Relaxed structures: SnSiO4

In SnSiO4, one Si atom in 4 was replaced by B, Al or Sb. All runs used one cell of 24 atoms, in which the atoms and the lattice relaxed.

SnSiO4 (Pc), relaxed in LDA (VASP):
{"group": "Pc", "cell": {"a": 5.457, "b": 8.016, "c": 4.175, "beta": 90.63}, "sites": [["O", "2a", 0.2778, 0.1584, 0.4996], ["O", "2a", 0.4663, 0.4026, 0.0046], ["O", "2a", 0.8296, 0.2761, 0.5198], ["O", "2a", 0.9408, 0.074, 0.0469], ["Si", "2a", 0.993, 0.117, 0.422], ["Sn", "2a", 0.4925, 0.347, 0.5071]]}

B substituting for Si in SnSiO4 (Pc), 1 in 4, spin-polarized, relaxed in LDA (VASP):
24
Lattice="-5.1747 -0.0024 4.021 5.1294 -0.088 3.9253 -0.0604 8.1444 -0.0824" pbc="T T T"
Si -0.162 0.846 0.27
O -0.638 0.048 1.593
O 1.425 6.786 2.189
O -0.923 5.626 2.339
Si -0.142 7.02 2.462
O 1.3 1.241 3.591
O -0.9 2.098 3.781
Sn 2.483 2.743 3.944
Sn -2.734 2.667 3.993
O -3.115 4.719 4.044
O 2.408 4.77 3.969
O -0.451 7.734 3.956
B 0.008 1.153 4.202
O 4.335 2.239 4.151
O -3.731 1.029 4.272
O 0.388 0.975 5.591
O -0.734 5.818 5.622
Si -0.037 7.35 5.633
O 2.119 3.151 5.939
O 1.523 6.935 5.864
O -2.59 3.232 5.978
Sn 2.305 5.184 6.003
Sn -2.565 5.273 5.972
O -0.885 7.921 6.956

Al substituting for Si in SnSiO4 (Pc), 1 in 4, spin-polarized, relaxed in LDA (VASP):
24
Lattice="-5.5028 0.0125 4.0787 5.3751 0.1484 3.8618 0.1007 8.3408 0.1562" pbc="T T T"
Si -0.006 1.253 0.483
O 1.412 6.767 1.56
O -1.177 6.296 1.841
O -0.239 0.508 1.98
O 2.67 3.465 2.062
Si 0.052 7.168 2.316
Al 0.064 0.938 3.81
O -0.786 2.469 3.847
O 0.433 7.302 3.898
O 2.279 5.086 4.006
O 1.721 1.334 4.07
Sn -2.606 2.953 4.134
Sn 2.548 3.04 4.103
O -2.565 5.011 4.116
O -3.955 1.561 4.316
O 4.478 2.727 4.275
O -0.932 0.091 5.036
Sn 2.443 5.672 6
O 2.208 3.637 6.063
Sn -2.719 5.493 6.103
O 1.395 7.24 6.408
Si -0.194 7.532 6.416
O -0.942 6.108 6.519
O -0.632 0.175 7.506

Sb substituting for Si in SnSiO4 (Pc), 1 in 4, relaxed in LDA (VASP):
24
Lattice="-5.458 0.0223 4.1037 5.4769 0.0567 4.08 0.0242 8.4898 0.074" pbc="T T T"
Si 0.068 1.127 0.441
O -1.115 6.235 1.717
O 1.478 7.023 1.844
O -0.199 0.577 2.018
O 2.688 3.503 2.073
Sn 2.718 5.555 2.069
Si -0.056 7.325 2.199
O -0.24 7.477 3.847
O -0.828 2.578 3.908
Sb 0.017 0.886 4.106
O 1.871 1.271 4.122
Sn -2.728 3.084 4.115
Sn 2.744 3.053 4.135
O -2.813 5.13 4.114
O 2.372 5.091 4.093
O 5.244 8.135 4.099
O 4.618 2.444 4.214
O -3.845 1.476 4.255
O -0.553 0.524 5.903
Sn 2.547 5.645 6.121
O 2.468 3.573 6.163
O 1.474 7.272 6.289
O -0.95 6.269 6.453
Si -0.068 7.585 6.666
